Relaxed structures: PtNiGe2

Films of PtNiGe2 with (010) faces were cut to different thicknesses. Each has the bulk's composition, and bare surfaces. Indices refer to the conventional cell of the ordered crystal (Pmn21). The in-plane lattice was held at the bulk's, and all atoms relaxed.

PtNiGe2 (Pmn21), relaxed in PBE:
{"group": "Pmn2_1", "cell": {"a": 3.65, "b": 5.578, "c": 6.063}, "sites": [["Ge", "2a", 0, 0.4297, 0.0912], ["Ge", "2a", 0, 0.9418, 0.4109], ["Ni", "2a", 0, 0.7496, 0.8081], ["Pt", "2a", 0, 0.2563, 0.6898]]}

The (010) surface of PtNiGe2 (Pmn21), 5.6 Å film, relaxed in PBE:
8
Lattice="6.0627 0 0 0 3.6494 0 0 0 17.7915" pbc="T T F"
Ge 1.568 1.825 6.311
Ni 1.337 0 7.694
Pt 5.461 1.825 7.69
Ge 3.759 0 7.947
Ge 0.728 1.825 9.845
Pt 2.43 0 10.101
Ni 4.368 1.825 10.097
Ge 4.6 0 11.48

The (010) surface of PtNiGe2 (Pmn21), 5.6 Å film, relaxed in r2SCAN:
8
Lattice="6.0204 0 0 0 3.6074 0 0 0 17.7915" pbc="T T F"
Ge 1.494 1.804 6.3
Ni 1.366 0 7.669
Pt 5.434 1.804 7.724
Ge 3.746 0 7.946
Ge 0.736 1.804 9.845
Pt 2.424 0 10.067
Ni 4.377 1.804 10.122
Ge 4.504 0 11.491

The (010) surface of PtNiGe2 (Pmn21), 11.2 Å film, relaxed in PBE:
16
Lattice="6.0627 0 0 0 3.6494 0 0 0 23.3678" pbc="T T F"
Ge 2.286 1.825 6.518
Pt 4.877 1.825 7.547
Ni 1.072 0 7.583
Ge 3.478 0 8.362
Ge 0.608 1.825 9.213
Ni 4.278 1.825 10.298
Pt 2.034 0 10.364
Ge 5.62 0 11.255
Ge 2.588 1.825 12.113
Pt 5.065 1.825 13.003
Ni 1.247 0 13.07
Ge 3.639 0 14.155
Ge 0.447 1.825 15.006
Pt 1.845 0 15.821
Ni 4.103 1.825 15.784
Ge 5.317 0 16.85

The (010) surface of PtNiGe2 (Pmn21), 11.2 Å film, relaxed in r2SCAN:
16
Lattice="6.0204 0 0 0 3.6074 0 0 0 23.3678" pbc="T T F"
Ge 2.324 1.804 6.592
Ni 1.113 0 7.625
Pt 4.82 1.804 7.584
Ge 3.459 0 8.415
Ge 0.567 1.804 9.235
Ni 4.238 1.804 10.323
Pt 1.988 0 10.362
Ge 5.574 0 11.266
Ge 2.564 1.804 12.102
Ni 1.228 0 13.044
Pt 4.998 1.804 13.005
Ge 3.577 0 14.133
Ge 0.448 1.804 14.952
Ni 4.123 1.804 15.743
Pt 1.81 0 15.783
Ge 5.334 0 16.776

The (010) surface of PtNiGe2 (Pmn21), 16.7 Å film, relaxed in PBE:
24
Lattice="6.0627 0 0 0 3.6494 0 0 0 28.944" pbc="T T F"
Ge 2.245 1.825 6.533
Ni 1.04 0 7.594
Pt 4.842 1.825 7.552
Ge 3.448 0 8.358
Ge 0.567 1.825 9.218
Ni 4.253 1.825 10.331
Pt 2 0 10.355
Ge 5.59 0 11.272
Ge 2.544 1.825 12.086
Pt 4.984 1.825 13.044
Ni 1.226 0 13.096
Ge 3.638 0 14.14
Ge 0.606 1.825 14.804
Ni 4.257 1.825 15.848
Pt 1.952 0 15.9
Ge 5.576 0 16.858
Ge 2.558 1.825 17.672
Ni 1.222 0 18.613
Pt 5.032 1.825 18.589
Ge 3.598 0 19.726
Ge 0.417 1.825 20.586
Pt 1.811 0 21.392
Ni 4.071 1.825 21.35
Ge 5.276 0 22.41

The (010) surface of PtNiGe2 (Pmn21), 16.7 Å film, relaxed in r2SCAN:
24
Lattice="6.0204 0 0 0 3.6074 0 0 0 28.944" pbc="T T F"
Ge 2.27 1.804 6.63
Pt 4.791 1.804 7.624
Ni 1.071 0 7.66
Ge 3.424 0 8.433
Ge 0.542 1.804 9.265
Pt 1.968 0 10.39
Ni 4.225 1.804 10.386
Ge 5.555 0 11.309
Ge 2.529 1.804 12.104
Ni 1.221 0 13.107
Pt 4.934 1.804 13.069
Ge 3.592 0 14.139
Ge 0.582 1.804 14.805
Ni 4.231 1.804 15.837
Pt 1.924 0 15.875
Ge 5.539 0 16.84
Ge 2.545 1.804 17.635
Ni 1.215 0 18.558
Pt 4.978 1.804 18.554
Ge 3.552 0 19.679
Ge 0.414 1.804 20.511
Pt 1.781 0 21.32
Ni 4.081 1.804 21.284
Ge 5.28 0 22.314
